Computed properties of Gd3Pt2In3 (P-62m)

Gd3Pt2In3 was derived from Y3Pt2In3 (P-62m) by replacing Y by Gd.

VASP relaxed the cell in PBEsol, with PBE PAW potentials (In_d, Gd, Pt), a 500 eV cutoff, Gaussian smearing of 0.1 eV. That geometry also served for GAM (VASP). A copy was also relaxed with the machine-learned potential SevenNet-0.

Computing times, on virtual CPUs of a shared Intel Xeon server
Method | k-points | One run
PBEsol (VASP) | 6×6×10 | 13 min on 16 CPUs
GAM (VASP) | 6×6×10 | 37 min on 4 CPUs
SevenNet-0 | n/a | under 1 s on 1 CPU
One run is the wall time to compute the 8-atom cell from scratch, at fixed geometry with those k-points, plus any analysis of its bands, orbitals and charges, which differs between methods.

PBEsol: Without U the 4f levels lie too near the Fermi level. GAM: Without U the 4f levels lie too near the Fermi level. GAM is a nonseparable gradient functional of the Minnesota family, made for molecules, including those with transition metals. The density of states is a broadened average over interpolated bands, and can be 20% or more from the value at the Fermi level itself. The spins were started parallel, and another order may lie lower.

The crystal is hexagonal (P-62m). Its primitive cell in POSCAR format:
Gd3Pt2In3
1.0
7.6439 0 0
-3.8219 6.6198 0
0 0 3.6475
Gd In Pt
3 3 2
Direct
0.4193 0 0
0.5807 0.5807 0
0 0.4193 0
0.7681 0 0.5
0.2319 0.2319 0.5
0 0.7681 0.5
0.3333 0.6667 0.5
0.6667 0.3333 0.5

At 0 K, SevenNet-0 finds no imaginary vibration in a supercell of 16 atoms.

Property | PBEsol | SevenNet-0 | GAM
Formation energy (eV/atom) | −0.883 | −0.919 | n/a
Spin moment per atom (μB) | 2.66 | n/a | 2.62
Volume per atom (Å³) | 23.07 | 24.30 | n/a
Bulk modulus (GPa) | n/a | 76 | n/a
Density of states at E_F (states/eV per atom) | 0.62 | n/a | 0.82

It has no band gap in PBEsol.